Relaxed structures: VOBr

In a sheet of VOBr, every V atom was replaced by Cr or Sb. Each began in the structure of VOBr, and the atoms and the in-plane lattice relaxed within its symmetry.

A sheet of SbOBr, unstable to distortion according to a learned potential, relaxed in PBEsol:
6
Lattice="3.8333 0 0 0 4.1743 0 0 0 18.5348" pbc="T T F"
Br 0 2.087 6.041
Sb 1.917 2.087 8.158
O 1.917 0 9.038
O 0 2.087 9.497
Sb 0 0 10.377
Br 1.917 0 12.494

A sheet of SbOBr, held on the lattice of VOBr, relaxed in PBEsol:
6
Lattice="3.3633 0 0 0 3.8351 0 0 0 18.4146" pbc="T T F"
Br 0 1.918 5.62
Sb 1.682 1.918 7.907
O 1.682 0 8.944
O 0 1.918 9.471
Sb 0 0 10.507
Br 1.682 0 12.794
